Relaxed structures: BaCu2O2

In BaCu2O2, one Cu atom in 12 was replaced by Mn, Au or Hg. All runs used one cell of 30 atoms, in which the atoms and the lattice relaxed.

BaCu2O2 (started in I41/amd), relaxed in HISS:
{"group": "Fddd", "origin": 2, "cell": {"a": 8.103, "b": 8.106, "c": 10.042}, "sites": [["Ba", "8b", 0.125, 0.125, 0.625], ["Cu", "16c", 0, 0, 0], ["O", "16g", 0.125, 0.125, 0.3631]]}

Mn substituting for Cu in BaCu2O2 (I41/amd), 1 in 12, spin-polarized, relaxed in HSE06:
30
Lattice="2.9104 2.9006 -5.0183 2.9103 2.8769 5.0045 11.6385 -5.7747 0.0137" pbc="T T T"
O 8.716 0.021 -4.901
O 2.924 2.887 -2.623
Ba 11.689 -2.868 -2.506
Ba 5.837 2.907 -2.516
O 5.804 -0.02 -2.392
O 11.607 -0.056 -2.349
Cu 4.365 0.004 -1.253
Cu 7.245 0.012 -1.258
Cu 13.094 0.005 -1.253
Cu 10.162 -0.014 -1.216
O 14.582 0.066 -0.157
O 2.926 0.028 -0.113
O 8.682 0.061 -0.123
Ba 8.679 -2.899 0.014
Ba 2.973 2.891 -0.006
Ba 8.714 2.877 -0.003
O 11.655 -2.926 0.111
O 5.829 2.885 0.113
Cu 5.801 -1.438 1.248
Cu 5.82 1.442 1.249
Cu 11.622 1.465 1.248
Cu 11.657 -4.356 1.264
Mn 11.639 -1.445 1.256
Cu 5.839 4.322 1.251
O 5.81 -0.001 2.385
O 11.623 0.035 2.402
Ba 8.667 -0.006 2.505
O 2.958 2.823 2.622
Cu 13.117 -2.876 3.728
Cu 4.395 2.872 3.757

Mn substituting for Cu in BaCu2O2 (I41/amd), 1 in 12, spin-polarized, relaxed in PBEsol:
30
Lattice="2.8649 2.8446 -4.9698 2.8605 2.8385 4.9635 11.45 -5.6822 -0.0013" pbc="T T T"
O 8.579 0.006 -4.867
O 2.875 2.84 -2.59
Ba 11.482 -2.84 -2.505
Ba 5.74 2.843 -2.489
O 5.712 -0.022 -2.384
O 11.413 -0.055 -2.335
Cu 4.294 0.001 -1.244
Cu 7.13 0.007 -1.247
Cu 10.017 -0.022 -1.167
Cu 12.882 0.001 -1.247
O 14.351 0.057 -0.16
O 2.877 0.024 -0.103
O 8.539 0.045 -0.103
Ba 8.557 -2.84 0.017
Ba 8.574 2.841 -0.004
Ba 2.907 2.856 -0.008
O 11.46 -2.87 0.081
O 5.735 2.844 0.103
Cu 5.706 -1.418 1.234
Mn 11.45 -1.421 1.238
Cu 5.725 1.42 1.238
Cu 11.433 1.417 1.221
Cu 5.743 4.259 1.242
Cu 11.466 -4.259 1.254
O 5.715 -0.004 2.373
O 11.439 0.028 2.395
Ba 8.542 -0.016 2.484
O 2.911 2.795 2.579
Cu 12.882 -2.82 3.642
Cu 4.319 2.834 3.724

Mn substituting for Cu in BaCu2O2 (I41/amd), 1 in 12, spin-polarized, relaxed in r2SCAN:
30
Lattice="2.8964 2.8769 -5.0099 2.8905 2.8738 5.0044 11.5664 -5.7431 -0.0048" pbc="T T T"
O 8.666 0.016 -4.886
O 2.908 2.866 -2.633
Ba 11.603 -2.873 -2.529
Ba 5.8 2.877 -2.51
O 5.769 -0.021 -2.389
O 11.534 -0.06 -2.336
Cu 4.339 0.002 -1.254
Cu 7.203 0.012 -1.262
Cu 13.016 0.006 -1.259
Cu 10.103 -0.015 -1.205
O 14.497 0.072 -0.183
O 2.909 0.026 -0.119
O 8.628 0.056 -0.127
Ba 8.641 -2.865 0.016
Ba 2.939 2.884 -0.008
Ba 8.665 2.878 -0.004
O 11.578 -2.909 0.09
O 5.794 2.875 0.119
Cu 11.582 -4.335 1.229
Cu 5.766 -1.426 1.246
Mn 11.568 -1.432 1.245
Cu 5.784 1.439 1.248
Cu 5.803 4.304 1.25
Cu 11.553 1.47 1.262
O 5.775 0.003 2.377
O 11.557 0.044 2.401
Ba 8.63 -0.006 2.504
O 2.941 2.822 2.623
Cu 13.032 -2.85 3.696
Cu 4.366 2.866 3.758

Mn substituting for Cu in BaCu2O2 (I41/amd), 1 in 12, spin-polarized, relaxed in HISS:
30
Lattice="2.894 2.8836 -5.0169 2.8953 2.8676 5.0083 11.5846 -5.7573 0.011" pbc="T T T"
O 8.673 0.017 -4.895
O 2.908 2.868 -2.627
Ba 11.633 -2.867 -2.507
Ba 5.804 2.886 -2.512
O 11.555 -0.059 -2.35
O 5.774 -0.025 -2.391
Cu 4.343 0 -1.253
Cu 7.212 0.008 -1.264
Cu 13.03 -0.003 -1.251
Cu 10.109 -0.016 -1.226
O 14.506 0.054 -0.153
O 2.913 0.026 -0.114
O 8.642 0.056 -0.129
Ba 8.638 -2.889 0.013
Ba 2.954 2.877 -0.002
Ba 8.672 2.866 -0.002
O 11.602 -2.923 0.109
O 5.799 2.87 0.118
Cu 11.603 -4.353 1.251
Cu 5.774 -1.434 1.252
Mn 11.583 -1.444 1.257
Cu 5.791 1.434 1.252
Cu 11.564 1.465 1.264
Cu 5.808 4.303 1.251
O 5.783 -0.002 2.385
O 11.564 0.034 2.405
Ba 8.628 -0.009 2.505
O 2.94 2.813 2.632
Cu 13.058 -2.873 3.74
Cu 4.369 2.861 3.767

Au substituting for Cu in BaCu2O2 (I41/amd), 1 in 12, relaxed in HSE06:
30
Lattice="2.8804 2.8972 -5.0393 2.8808 2.9011 5.0418 11.5228 -5.7987 -0.0016" pbc="T T T"
O 8.645 0.058 -4.932
Ba 11.53 -2.905 -2.558
O 2.877 2.838 -2.627
Ba 5.77 2.892 -2.521
O 5.758 -0.006 -2.404
O 11.51 -0.032 -2.383
Cu 4.321 -0.001 -1.26
Cu 7.193 0.016 -1.255
Cu 12.963 -0.001 -1.26
Cu 10.069 0.002 -1.245
O 2.884 0.005 -0.116
O 8.626 0.047 -0.107
O 14.416 0.031 -0.136
O 11.528 -3.061 0.043
Ba 8.635 -2.895 0.036
Ba 2.895 2.878 -0.002
Ba 8.633 2.905 0.004
O 5.754 2.882 0.112
Cu 11.527 -4.476 1.213
Cu 5.763 -1.404 1.251
Au 11.523 -1.449 1.26
Cu 5.761 1.45 1.261
Cu 11.518 1.577 1.308
Cu 5.759 4.304 1.271
O 5.768 0.018 2.41
Ba 8.628 0.022 2.524
O 11.517 0.163 2.477
O 2.897 2.853 2.629
Cu 12.977 -2.901 3.765
Cu 4.329 2.884 3.777

Au substituting for Cu in BaCu2O2 (I41/amd), 1 in 12, relaxed in PBEsol:
30
Lattice="2.8392 2.851 -4.9947 2.8385 2.8608 4.9998 11.3538 -5.7101 -0.0063" pbc="T T T"
O 8.517 0.062 -4.903
O 2.838 2.787 -2.591
Ba 11.359 -2.859 -2.544
Ba 5.686 2.847 -2.498
O 5.675 -0.003 -2.395
O 11.339 -0.018 -2.369
Cu 12.774 0 -1.25
Cu 4.258 -0.001 -1.25
Cu 7.085 0.01 -1.241
Cu 9.92 -0.003 -1.23
O 2.841 0.002 -0.104
O 8.498 0.031 -0.093
O 14.208 0.018 -0.131
O 11.358 -3.032 0.02
Ba 8.511 -2.852 0.038
Ba 2.849 2.841 -0.002
Ba 8.508 2.863 0.004
O 5.672 2.838 0.098
Cu 11.36 -4.437 1.17
Cu 5.677 -1.366 1.225
Au 11.354 -1.425 1.247
Cu 5.677 1.43 1.25
Cu 11.349 1.586 1.324
Cu 5.677 4.225 1.276
O 5.683 0.021 2.402
Ba 8.505 0.019 2.503
O 11.35 0.181 2.474
O 2.856 2.828 2.593
Cu 12.788 -2.848 3.724
Cu 4.269 2.85 3.741

Au substituting for Cu in BaCu2O2 (I41/amd), 1 in 12, relaxed in r2SCAN:
30
Lattice="2.8665 2.8794 -5.0376 2.8672 2.8903 5.0442 11.4633 -5.7657 -0.0053" pbc="T T T"
O 8.599 0.064 -4.927
Ba 11.469 -2.888 -2.563
O 2.866 2.814 -2.63
Ba 5.741 2.876 -2.519
O 5.73 -0.002 -2.398
O 11.451 -0.016 -2.374
Cu 4.299 0 -1.26
Cu 7.156 0.012 -1.252
Cu 12.898 0.002 -1.259
Cu 10.016 0.001 -1.243
O 2.868 0.001 -0.122
O 8.582 0.032 -0.11
O 14.344 0.02 -0.145
O 11.468 -3.062 0.036
Ba 8.593 -2.878 0.037
Ba 2.878 2.867 -0.002
Ba 8.591 2.893 0.006
O 5.728 2.867 0.117
Cu 11.469 -4.475 1.187
Cu 5.732 -1.383 1.243
Au 11.464 -1.438 1.259
Cu 5.733 1.445 1.262
Cu 11.46 1.599 1.332
Cu 5.733 4.273 1.282
O 5.738 0.023 2.407
Ba 8.587 0.023 2.527
O 11.461 0.186 2.483
O 2.883 2.857 2.634
Cu 12.913 -2.877 3.762
Cu 4.31 2.877 3.776

Au substituting for Cu in BaCu2O2 (I41/amd), 1 in 12, relaxed in HISS:
30
Lattice="2.8677 2.8793 -5.0358 2.8688 2.8887 5.0418 11.478 -5.7731 -0.0041" pbc="T T T"
O 8.608 0.051 -4.925
Ba 11.486 -2.897 -2.557
O 2.866 2.824 -2.629
Ba 5.746 2.874 -2.519
O 5.734 -0.012 -2.4
O 11.463 -0.038 -2.378
Cu 4.303 -0.002 -1.259
Cu 7.165 0.012 -1.257
Cu 12.911 -0.005 -1.258
Cu 10.027 -0.002 -1.243
O 2.873 0.007 -0.118
O 8.59 0.043 -0.109
O 14.359 0.028 -0.139
O 11.483 -3.041 0.046
Ba 8.599 -2.881 0.034
Ba 2.885 2.866 -0.002
Ba 8.597 2.889 0.006
O 5.731 2.867 0.116
Cu 11.483 -4.45 1.211
Cu 5.739 -1.401 1.253
Au 11.477 -1.445 1.26
Cu 5.738 1.442 1.262
Cu 11.47 1.561 1.308
Cu 5.737 4.285 1.27
O 5.744 0.016 2.407
Ba 8.591 0.018 2.525
O 11.471 0.151 2.474
O 2.886 2.841 2.633
Cu 12.926 -2.887 3.762
Cu 4.311 2.872 3.78

Hg substituting for Cu in BaCu2O2 (I41/amd), 1 in 12, spin-polarized, relaxed in HSE06:
30
Lattice="2.8494 2.9081 -5.0494 2.8626 2.9689 5.0914 11.4468 -5.9001 -0.0194" pbc="T T T"
O 8.572 0.046 -4.883
Cu 8.602 -1.252 -3.577
Ba 11.415 -3.129 -2.556
O 2.825 2.771 -2.603
Ba 5.719 2.861 -2.491
O 5.713 -0.002 -2.384
O 11.438 0.2 -2.418
Cu 12.879 -0.015 -1.314
Cu 9.976 0.076 -1.287
Cu 4.274 -0.031 -1.243
Cu 7.144 0.031 -1.222
O 2.834 -0.055 -0.103
O 14.272 -0.13 -0.132
O 8.579 0.133 -0.081
O 11.467 -3.354 -0.027
Ba 2.831 2.803 0.021
Ba 8.576 -3.065 0.073
Ba 8.573 2.959 0.054
O 5.702 2.899 0.152
Hg 11.367 -1.09 0.738
Cu 11.436 -4.67 1.211
Cu 5.739 -1.398 1.279
Cu 5.717 1.463 1.296
Cu 5.695 4.31 1.33
O 5.735 0.029 2.441
Ba 8.585 0.084 2.576
O 11.523 0.324 2.686
O 2.84 2.888 2.652
Cu 12.861 -3.034 3.785
Cu 4.268 2.895 3.821

Hg substituting for Cu in BaCu2O2 (I41/amd), 1 in 12, spin-polarized, relaxed in PBEsol:
30
Lattice="2.8116 2.8736 -5.0408 2.8112 2.9007 5.0562 11.2424 -5.772 -0.0155" pbc="T T T"
O 8.431 0.071 -4.892
Cu 8.445 -1.131 -3.509
Ba 11.204 -2.97 -2.551
O 2.787 2.722 -2.574
Ba 5.62 2.839 -2.488
O 5.606 0.011 -2.4
O 11.252 0.161 -2.431
Cu 12.693 -0.012 -1.335
Cu 9.76 0.056 -1.347
Cu 4.199 -0.019 -1.24
Cu 7.011 0.027 -1.228
O 11.248 -3.358 -0.073
O 14.058 -0.088 -0.136
O 2.788 -0.047 -0.083
O 8.423 0.107 -0.082
Ba 2.769 2.774 0.023
Ba 8.429 2.911 0.031
Ba 8.451 -2.993 0.079
O 5.603 2.838 0.127
Hg 11.187 -0.973 0.66
Cu 11.23 -4.646 1.156
Cu 5.644 -1.352 1.255
Cu 5.621 1.43 1.282
Cu 5.597 4.2 1.34
O 5.641 0.029 2.446
Ba 8.456 0.076 2.562
O 2.803 2.842 2.61
O 11.285 0.389 2.706
Cu 12.667 -2.948 3.779
Cu 4.205 2.854 3.786

Hg substituting for Cu in BaCu2O2 (I41/amd), 1 in 12, spin-polarized, relaxed in r2SCAN:
30
Lattice="2.8352 2.8989 -5.0759 2.8392 2.9369 5.0999 11.3571 -5.8447 -0.0169" pbc="T T T"
O 8.512 0.065 -4.906
Cu 8.533 -1.161 -3.54
Ba 11.316 -3.037 -2.569
O 2.811 2.747 -2.609
Ba 5.674 2.859 -2.503
O 5.661 0.003 -2.399
O 11.362 0.164 -2.431
Cu 12.812 -0.019 -1.339
Cu 9.868 0.059 -1.34
Cu 4.238 -0.024 -1.249
Cu 7.08 0.029 -1.234
O 14.191 -0.108 -0.15
O 11.361 -3.402 -0.059
O 2.814 -0.05 -0.101
O 8.506 0.116 -0.097
Ba 2.795 2.797 0.025
Ba 8.508 2.941 0.039
Ba 8.537 -3.032 0.08
O 5.656 2.869 0.151
Hg 11.293 -0.991 0.664
Cu 11.343 -4.689 1.178
Cu 5.702 -1.374 1.274
Cu 5.676 1.446 1.297
Cu 5.65 4.253 1.348
O 5.7 0.028 2.45
Ba 8.542 0.08 2.587
O 11.408 0.395 2.723
O 2.829 2.864 2.65
Cu 12.785 -2.998 3.8
Cu 4.244 2.878 3.82

Hg substituting for Cu in BaCu2O2 (I41/amd), 1 in 12, spin-polarized, relaxed in HISS:
30
Lattice="2.8388 2.881 -5.0503 2.8581 2.9419 5.0961 11.4222 -5.8512 -0.0129" pbc="T T T"
O 8.541 0.043 -4.895
Cu 8.569 -1.26 -3.608
Ba 11.404 -3.06 -2.555
O 2.825 2.762 -2.604
Ba 5.705 2.843 -2.493
O 5.699 -0.01 -2.381
O 11.402 0.128 -2.401
Cu 9.953 0.044 -1.263
Cu 12.845 -0.022 -1.298
Cu 4.263 -0.032 -1.246
Cu 7.122 0.015 -1.217
O 2.828 -0.05 -0.108
O 14.241 -0.105 -0.126
O 8.55 0.093 -0.073
O 11.458 -3.305 -0.025
Ba 2.843 2.795 0.021
Ba 8.542 -3.018 0.069
Ba 8.546 2.922 0.057
O 5.692 2.878 0.156
Hg 11.345 -1.132 0.813
Cu 11.424 -4.608 1.223
Cu 5.718 -1.388 1.277
Cu 5.704 1.453 1.302
Cu 5.688 4.282 1.333
O 5.72 0.025 2.445
Ba 8.552 0.064 2.584
O 11.493 0.31 2.678
O 2.838 2.869 2.658
Cu 12.835 -2.99 3.789
Cu 4.262 2.878 3.823
